Relaxed structures: B2NP

In B2NP, a fraction x of the P atoms was replaced by As. Every composition used one cell of 12 atoms with 3 of these sites, and the atoms and the lattice relaxed.

B6N3AsP2 (P31m), relaxed in PBE (VASP):
{"group": "P31m", "cell": {"a": 5.081, "c": 4.926}, "sites": [["As", "1a", 0, 0, 0.3686], ["B", "1a", 0, 0, 0.9563], ["B", "2b", "1/3", "2/3", 0.9717], ["B", "3c", 0, 0.3456, 0.5421], ["N", "3c", 0, 0.3361, 0.8662], ["P", "2b", "1/3", "2/3", 0.3784]]}

B6N3As2P (P31m), relaxed in PBE (VASP):
{"group": "P31m", "cell": {"a": 5.149, "c": 4.981}, "sites": [["As", "2b", "1/3", "2/3", 0.6287], ["B", "1a", 0, 0, 0.0255], ["B", "2b", "1/3", "2/3", 0.0407], ["B", "3c", 0, 0.6785, 0.4544], ["N", "3c", 0, 0.6692, 0.1348], ["P", "1a", 0, 0, 0.6179]]}
